Crystal record: Ti2Ir2Co2MgGa (P-4m2)

Ti2Ir2Co2MgGa was modelled from Ti2Ir2Co2ZnGa (P-4m2) by replacing Zn by Mg.

Method
r2SCAN: meta-GGA DFT (our DFT code), gave the structure
PBEsol: plane-wave DFT (our DFT code), relaxed for itself
PET-OMat-S: machine-learned potential, relaxed for itself

Computing times, on virtual CPUs of a shared AMD EPYC server
Method | k-points | One run
r2SCAN (our DFT code) | 9×9×6 | 2.7 min on 1 CPU
PBEsol (our DFT code) | 9×9×6 | 95 s on 1 CPU
r2SCAN+SOC (VASP) | 9×9×6 | not given
r2SCAN+rVV10 (our DFT code) | 9×9×6 | 2.6 min on 1 CPU
PET-OMat-S | n/a | under 1 s on 1 CPU
PBEsol+DMFT (w2dynamics) | 10×10×8 | not given
One run is the wall time to compute the 8-atom cell from scratch, at fixed geometry with those k-points, plus any analysis of its bands, orbitals and charges, which differs between methods. DMFT's k-points and times are for primitive cells, which can have fewer atoms, and one run covers its bands and all the iterations of its loop.

r2SCAN tends to overstate a metal's moments. The density of states is a broadened average over interpolated bands, and can be 20% or more from the value at the Fermi level itself. Bulk Ti2Ir2Co2MgGa was computed with parallel spins. At its relaxed geometry under PBEsol, the lower of two antiparallel starts ends within 15 meV per magnetic atom, so the true order is left open. That test may not hold for r2SCAN, which finds much larger moments.

Properties
Property | r2SCAN | PBEsol | PET-OMat-S
Formation energy (eV/atom) | −0.630 | −0.575 | −0.584
Spin moment per atom (μB) | 0.13 | 0.13 | n/a
Volume per atom (Å³) | 13.73 | 13.40 | 13.85
Bulk modulus (GPa) | 182 | 202 | 180
Density of states at E_F (states/eV per atom) | 0.32 | 0.39 | n/a
Shear modulus (GPa) | 83 | 67 | 67
Debye temperature from elasticity (K) | 391 | 353 | 353
Highest phonon at Γ (cm⁻¹) | n/a | 379 | 366

It has no band gap in r2SCAN. The hybrid HSE06 in our DFT code has no result, as its electronic state failed the program's own checks. Dynamical mean-field theory (PBEsol+DMFT in w2dynamics; U = 7.3 eV and J = 0.88 eV on Co d; U = 3.7 eV and J = 0.57 eV on Ti d) describes the paramagnet at 600 K. Such results depend on U and J. The paramagnet is a Fermi liquid. It has a mass enhancement of 1.7 and no large unscreened d moment.

Stability
At 0 K, PBEsol finds no imaginary vibration at the zone centre.

Structure
The crystal is tetragonal (P-4m2). Its primitive cell in extended XYZ format, in Å:
8
Lattice="4.2683 0 0 0 4.2683 0 0 0 6.0298" pbc="T T T"
Ti 0 0 0
Ti 2.134 2.134 3.015
Co 0 2.134 1.536
Co 2.134 0 4.494
Mg 2.134 2.134 0
Ga 0 0 3.015
Ir 0 2.134 4.5
Ir 2.134 0 1.529